Relaxed structures: SiO2

One point defect at a time was put into SiO2: O vacancy; Si vacancy; O interstitial. The perfect cell has 24 atoms. Its lattice was held, and the atoms relaxed.

A neutral O interstitial in SiO2 (P42/mnm), 24-atom cell, relaxed in PBE (Quantum ESPRESSO):
25
Lattice="-4.2382 4.2382 0 -4.2382 -4.2382 0 4.2382 0 5.3818" pbc="T T T"
O -2.971 1.254 0.006
Si -2.24 -2.226 1.171
O -3.649 -0.907 1.217
O -5.13 0.826 1.305
O -0.733 0.867 1.292
Si -2.125 2.064 1.317
O -3.447 3.387 1.316
O -1.866 -0.934 2.141
Si -4.285 -0.058 2.639
O -2.981 1.262 2.64
O -1.347 2.901 2.64
O -2.899 -2.962 2.657
Si 0.119 0.029 2.68
O -0.888 -1.475 3.033
O -0.87 -3.54 4.03
O -3.445 -0.901 3.984
O -0.817 0.793 3.966
Si -2.146 2.092 3.957
Si -2.135 -2.197 4.075
O 0.923 -0.769 4.055
Si -0.077 -0.018 5.33
O -2.976 1.216 5.255
O -1.312 2.838 5.279
Si -0.055 4.135 5.341
O -1.385 -1.319 5.365
